Ta2RuAg (I4/mmm)

This crystal was built from Ta2RuCu (I4/mmm; itself made from TaRu by substitution) by replacing Cu by Ag.

How was it computed?
The geometry is from PBEsol (our DFT code, 420 eV cutoff) under symmetry constraints. Values from the machine-learned potential PET-OMAD-S follow a separate relaxation.

Computing times, on virtual CPUs of a shared Intel Xeon (Granite Rapids) server
Method | k-points | One run
PBEsol (our DFT code) | 13×13×13 | 90 s on 1 CPU
r2SCAN (our DFT code) | 13×13×13 | 1.7 min on 1 CPU
PET-OMAD-S | n/a | under 1 s on 1 CPU
One run is the wall time to compute the 4-atom cell from scratch, at fixed geometry with those k-points, plus any analysis of its bands, orbitals and charges, which differs between methods.

The plasma energy is the unscreened one, from the bands' slopes on the Fermi surface, which was sampled on a fine grid of its own, and not on the k-mesh. It is not the plasmon's energy, which is shifted by transitions between bands. Among metals that have been measured, Drude fits to optical data mostly come within 10% of such values for simple and noble metals. They are up to about 40% lower for transition metals and their compounds, and lower still for strongly correlated ones. The mean over directions is a root mean square. Spin-orbit coupling can matter with Ta: in tests on metals with 5d elements, it lowered the plasma energy by 5% typically and 17% at most. The resistivity is only the part that phonons cause in a perfect, ordered crystal, by the Boltzmann equation with harmonic phonons and no thermal expansion. In tests, half of 39 compounds measured 1.2 to 2 times PBEsol's, in part from their defects. A third measured more, carbides often several times as much, and a few somewhat less. Spin-orbit coupling is left out, and can matter with Ta: in tests with Ta, W, Re, Ir and Pt, leaving it out put the resistivity 4 to 36% low. The mean over directions is the inverse of the mean conductivity, and is near a polycrystal's value.

Where are the atoms?
The crystal is tetragonal (I4/mmm). Its primitive cell in fractional coordinates:
a, b, c = 4.866, 4.866, 4.866 Å; α, β, γ = 131.1°, 131.1°, 71.65°
Ag 0.5 0.5 0
Ru 0 0 0
Ta 0.75 0.25 0.5
Ta 0.25 0.75 0.5

What does the calculation predict?
Method | Formation energy (eV/atom) | Volume per atom (Å³) | Resistivity from phonons at 300 K (mean over directions), in μΩ cm | Drude plasma energy (mean over directions), in eV
PBEsol | 0.073 | 16.00 | 26.5 | 5.79
PET-OMAD-S | 0.074 | 15.99 | n/a | n/a

It has no band gap in PBEsol, and the states at the Fermi level are mainly Ta d and Ru d. Local-orbital BLYP in the program SIESTA disagrees on the volume per atom, giving 17.25 Å³.

What is known of its stability?
At 0 K, PBEsol finds almost no stiffness against one strain, though r2SCAN in our DFT code finds no imaginary vibration at the zone centre. In PBEsol it is unstable against its elements.